Relaxed structures: La3Ir2PtSn3

In La3Ir2PtSn3, one Sn atom in 9 was replaced by Ga, In or Bi. All runs used one cell of 27 atoms, in which the atoms and the lattice relaxed.

La3Ir2PtSn3 (P31m), relaxed in r2SCAN:
{"group": "P31m", "cell": {"a": 7.569, "c": 4.223}, "sites": [["Ir", "2b", "1/3", "2/3", 0.5007], ["La", "3c", 0, 0.5825, 0.9999], ["Pt", "1a", 0, 0, 0.9997], ["Sn", "3c", 0, 0.2516, 0.4997]]}

La3Ir2PtSn3 (P31m), relaxed in PBEsol:
{"group": "P31m", "cell": {"a": 7.481, "c": 4.19}, "sites": [["Ir", "2b", "1/3", "2/3", 0.4993], ["La", "3c", 0, 0.4177, 0.0001], ["Pt", "1a", 0, 0, 0.0002], ["Sn", "3c", 0, 0.7479, 0.5002]]}

Ga substituting for Sn in La3Ir2PtSn3 (P31m), 1 in 9, relaxed in r2SCAN:
27
Lattice="-7.5189 0 -4.2308 3.7592 6.5215 -4.2304 3.7592 -6.5215 -4.2304" pbc="T T T"
La -1.569 -2.735 -8.467
Pt -0.001 0 -8.462
La 3.191 0 -8.503
Pt 7.486 0 -8.476
La -1.569 2.735 -8.467
Ir -3.763 -2.181 -6.352
Ir -3.763 2.181 -6.352
Sn -2.82 -4.885 -6.346
Ir 0.025 -4.386 -6.348
Ir 3.76 -2.178 -6.35
Sn 0.951 -1.626 -6.347
Sn -1.894 0 -6.344
Sn 5.628 0 -6.346
Sn 0.951 1.626 -6.347
Ir 3.76 2.178 -6.35
Ir 0.025 4.386 -6.348
Sn -2.82 4.885 -6.346
La 2.176 -3.814 -4.244
La -1.576 -2.7 -4.206
La -4.336 0 -4.189
Pt -0.039 0 -4.21
La 3.134 0 -4.227
La -1.576 2.7 -4.206
La 2.176 3.814 -4.244
Sn 0.921 -1.616 -2.11
Ga -1.864 0 -2.116
Sn 0.921 1.616 -2.11

Ga substituting for Sn in La3Ir2PtSn3 (P31m), 1 in 9, relaxed in PBEsol:
27
Lattice="-7.4295 0 -4.1988 3.7146 6.4479 -4.1985 3.7146 -6.4479 -4.1985" pbc="T T T"
La -1.549 -2.705 -8.403
Pt 0.002 0 -8.397
La 3.154 0 -8.434
Pt 7.395 0 -8.41
La -1.549 2.705 -8.403
Sn -2.78 -4.827 -6.299
Ir 0.031 -4.338 -6.3
Ir -3.721 -2.155 -6.306
Ir 3.716 -2.153 -6.3
Sn 0.939 -1.615 -6.298
Sn -1.875 0 -6.3
Sn 5.558 0 -6.294
Sn 0.939 1.615 -6.298
Ir -3.721 2.155 -6.306
Ir 3.716 2.153 -6.3
Ir 0.031 4.338 -6.3
Sn -2.78 4.827 -6.299
La 2.15 -3.77 -4.21
La -1.557 -2.672 -4.178
La -4.284 0 -4.162
Pt -0.041 0 -4.181
La 3.094 0 -4.196
La -1.557 2.672 -4.178
La 2.15 3.77 -4.21
Sn 0.909 -1.602 -2.094
Ga -1.852 0 -2.1
Sn 0.909 1.602 -2.094

In substituting for Sn in La3Ir2PtSn3 (P31m), 1 in 9, relaxed in r2SCAN:
27
Lattice="-7.5653 0 -4.2396 3.7822 6.538 -4.2387 3.7822 -6.538 -4.2387" pbc="T T T"
Pt 0.018 0 -12.699
Sn 0.94 -1.638 -10.592
Sn 0.94 1.638 -10.592
La -1.579 -2.732 -8.479
Pt -0.013 0 -8.475
La 3.162 0 -8.484
La -1.579 2.732 -8.479
Ir -0.042 -4.329 -6.36
Ir -3.783 -2.183 -6.359
Ir 3.791 -2.181 -6.366
Sn 0.966 -1.64 -6.366
Sn 5.659 0 -6.371
Sn 0.966 1.64 -6.366
Ir -3.783 2.183 -6.359
Ir 3.791 2.181 -6.366
Ir -0.042 4.329 -6.36
Sn -1.901 0 -6.344
Pt 0.033 0 -4.257
La 2.202 -3.802 -4.232
La -1.575 -2.725 -4.241
La -4.403 0 -4.233
La 3.17 0 -4.237
La -1.575 2.725 -4.241
La 2.202 3.802 -4.232
Sn 0.934 -1.629 -2.115
In -1.879 0 -2.119
Sn 0.934 1.629 -2.115

In substituting for Sn in La3Ir2PtSn3 (P31m), 1 in 9, relaxed in PBEsol:
27
Lattice="-7.4772 0 -4.2049 3.7382 6.4622 -4.2042 3.7382 -6.4622 -4.2042" pbc="T T T"
Pt 0.017 0 -12.596
La -1.562 -2.702 -8.408
Pt -0.013 0 -8.406
La 3.127 0 -8.416
La -1.562 2.702 -8.408
Sn -2.808 -4.838 -6.3
Ir -0.034 -4.284 -6.309
Ir -3.742 -2.155 -6.307
Ir 3.746 -2.157 -6.314
Sn 0.956 -1.625 -6.314
Sn -1.883 0 -6.293
Sn 5.59 0 -6.317
Sn 0.956 1.625 -6.314
Ir -3.742 2.155 -6.307
Ir 3.746 2.157 -6.314
Ir -0.034 4.284 -6.309
Sn -2.808 4.838 -6.3
La 2.175 -3.758 -4.2
La -1.557 -2.693 -4.206
La -4.351 0 -4.198
Pt 0.032 0 -4.222
La 3.134 0 -4.202
La -1.557 2.693 -4.206
La 2.175 3.758 -4.2
Sn 0.927 -1.615 -2.098
In -1.864 0 -2.103
Sn 0.927 1.615 -2.098

Bi substituting for Sn in La3Ir2PtSn3 (P31m), 1 in 9, relaxed in r2SCAN:
27
Lattice="-7.6213 0 -4.2146 3.8113 6.5715 -4.2159 3.8113 -6.5715 -4.2159" pbc="T T T"
La -1.587 -2.74 -8.418
Pt 0.01 0 -8.425
La 3.148 0 -8.398
La -1.587 2.74 -8.418
Sn -2.862 -4.912 -6.311
Ir -0.088 -4.305 -6.315
Ir -3.815 -2.181 -6.324
Ir 3.807 -2.193 -6.332
Sn 0.971 -1.668 -6.327
Sn -1.908 0 -6.325
Sn 5.705 0 -6.319
Sn 0.971 1.668 -6.327
Ir -3.815 2.181 -6.324
Ir 3.807 2.193 -6.332
Ir -0.088 4.305 -6.315
Sn -2.862 4.912 -6.311
La 2.24 -3.828 -4.211
La -1.573 -2.743 -4.235
Pt -7.562 0 -4.199
La -4.466 0 -4.248
Pt 0.072 0 -4.235
La 3.193 0 -4.216
La -1.573 2.743 -4.235
La 2.24 3.828 -4.211
Sn 0.99 -1.673 -2.115
Bi -1.965 0 -2.108
Sn 0.99 1.673 -2.115

Bi substituting for Sn in La3Ir2PtSn3 (P31m), 1 in 9, relaxed in PBEsol:
27
Lattice="-7.5338 0 -4.1788 3.7673 6.4986 -4.1795 3.7673 -6.4986 -4.1795" pbc="T T T"
Pt 0.005 0 -8.354
La -1.572 -2.71 -8.348
La 3.114 0 -8.332
La -1.572 2.71 -8.348
Sn -2.828 -4.854 -6.258
Ir -0.07 -4.271 -6.263
Ir -3.769 -2.158 -6.269
Ir 3.765 -2.168 -6.277
Sn 0.96 -1.648 -6.273
Sn -1.893 0 -6.268
Sn 5.634 0 -6.268
Sn 0.96 1.648 -6.273
Ir -3.769 2.158 -6.269
Ir 3.765 2.168 -6.277
Ir -0.07 4.271 -6.263
Sn -2.828 4.854 -6.258
La 2.21 -3.782 -4.175
La -1.559 -2.715 -4.195
Pt -7.483 0 -4.164
La -4.412 0 -4.205
Pt 0.06 0 -4.197
La 3.158 0 -4.181
La -1.559 2.715 -4.195
La 2.21 3.782 -4.175
Sn 0.978 -1.654 -2.095
Bi -1.938 0 -2.09
Sn 0.978 1.654 -2.095
